Relaxed structures: MgCdZn2O4

One point defect at a time was put into MgCdZn2O4: Cd vacancy; Zn-on-Cd antisite. The perfect cell has 32 atoms. Its lattice was held, and the atoms relaxed.

MgCdZn2O4 (I-42m), relaxed in HSE06 (VASP):
{"group": "I-42m", "cell": {"a": 4.727, "c": 9.271}, "sites": [["Cd", "2b", 0, 0, 0.5], ["Mg", "2a", 0, 0, 0], ["O", "8i", 0.2293, 0.2293, 0.8676], ["Zn", "4d", 0, 0.5, 0.25]]}

A neutral Cd vacancy in MgCdZn2O4 (I-42m), 32-atom cell, spin-polarized, relaxed in HSE06 (VASP) (doubtful: the cell, or its vacuum, may be too small for this result):
{"group": "I-4m2", "cell": {"a": 6.685, "c": 18.543}, "sites": [["Cd", "2a", 0, 0, 0], ["Cd", "2c", 0, 0.5, 0.25], ["Cd", "2d", 0, 0.5, 0.75], ["Mg", "4e", 0, 0, 0.2538], ["Mg", "4f", 0, 0.5, 0.5074], ["O", "8i", 0, 0.2244, 0.1875], ["O", "8i", 0, 0.2316, 0.6815], ["O", "8i", 0, 0.2654, 0.9316], ["O", "8i", 0, 0.3128, 0.4266], ["Zn", "16j", 0.2443, 0.2491, 0.1266]]}

A neutral Cd vacancy in MgCdZn2O4 (I-42m), 32-atom cell, spin-polarized, relaxed in PBEsol (Quantum ESPRESSO) (doubtful: the cell, or its vacuum, may be too small for this result):
{"group": "I-4m2", "cell": {"a": 6.653, "c": 18.464}, "sites": [["Cd", "2a", 0, 0, 0], ["Cd", "2c", 0, 0.5, 0.25], ["Cd", "2d", 0, 0.5, 0.75], ["Mg", "4e", 0, 0, 0.2521], ["Mg", "4f", 0, 0.5, 0.5057], ["O", "8i", 0, 0.2269, 0.1852], ["O", "8i", 0, 0.2315, 0.6819], ["O", "8i", 0, 0.2659, 0.9311], ["O", "8i", 0, 0.2997, 0.428], ["Zn", "16j", 0.247, 0.2527, 0.1251]]}

A neutral Cd vacancy in MgCdZn2O4 (I-42m), 32-atom cell, spin-polarized, relaxed in r2SCAN (VASP) (doubtful: the cell, or its vacuum, may be too small for this result):
{"group": "I-4m2", "cell": {"a": 6.683, "c": 18.405}, "sites": [["Cd", "2a", 0, 0, 0], ["Cd", "2c", 0, 0.5, 0.25], ["Cd", "2d", 0, 0.5, 0.75], ["Mg", "4e", 0, 0, 0.2526], ["Mg", "4f", 0, 0.5, 0.5064], ["O", "8i", 0, 0.2249, 0.1858], ["O", "8i", 0, 0.23, 0.6818], ["O", "8i", 0, 0.2671, 0.9312], ["O", "8i", 0, 0.3043, 0.4275], ["Zn", "16j", 0.2464, 0.2512, 0.1258]]}

A neutral Zn-on-Cd antisite in MgCdZn2O4 (I-42m), 32-atom cell, relaxed in HSE06 (VASP):
{"group": "I-4m2", "cell": {"a": 6.685, "c": 18.543}, "sites": [["Cd", "2a", 0, 0, 0], ["Cd", "2c", 0, 0.5, 0.25], ["Cd", "2d", 0, 0.5, 0.75], ["Mg", "4e", 0, 0, 0.2466], ["Mg", "4f", 0, 0.5, 0.5003], ["O", "8i", 0, 0.2264, 0.6849], ["O", "8i", 0, 0.2339, 0.1807], ["O", "8i", 0, 0.2527, 0.44], ["O", "8i", 0, 0.271, 0.9336], ["Zn", "2b", 0, 0, 0.5], ["Zn", "16j", 0.2452, 0.246, 0.623]]}

A neutral Zn-on-Cd antisite in MgCdZn2O4 (I-42m), 32-atom cell, relaxed in PBEsol (Quantum ESPRESSO):
{"group": "I-4m2", "cell": {"a": 6.653, "c": 18.464}, "sites": [["Cd", "2a", 0, 0, 0], ["Cd", "2c", 0, 0.5, 0.25], ["Cd", "2d", 0, 0.5, 0.75], ["Mg", "4e", 0, 0, 0.2462], ["Mg", "4f", 0, 0.5, 0.5001], ["O", "8i", 0, 0.2266, 0.6845], ["O", "8i", 0, 0.2348, 0.1799], ["O", "8i", 0, 0.2511, 0.4398], ["O", "8i", 0, 0.2706, 0.933], ["Zn", "2b", 0, 0, 0.5], ["Zn", "16j", 0.245, 0.2455, 0.6229]]}

A neutral Zn-on-Cd antisite in MgCdZn2O4 (I-42m), 32-atom cell, relaxed in r2SCAN (VASP):
{"group": "I-4m2", "cell": {"a": 6.683, "c": 18.405}, "sites": [["Cd", "2a", 0, 0, 0], ["Cd", "2c", 0, 0.5, 0.25], ["Cd", "2d", 0, 0.5, 0.75], ["Mg", "4e", 0, 0, 0.246], ["Mg", "4f", 0, 0.5, 0.5002], ["O", "8i", 0, 0.2249, 0.6848], ["O", "8i", 0, 0.2334, 0.1799], ["O", "8i", 0, 0.2523, 0.4401], ["O", "8i", 0, 0.2721, 0.9331], ["Zn", "2b", 0, 0, 0.5], ["Zn", "16j", 0.2446, 0.2455, 0.623]]}
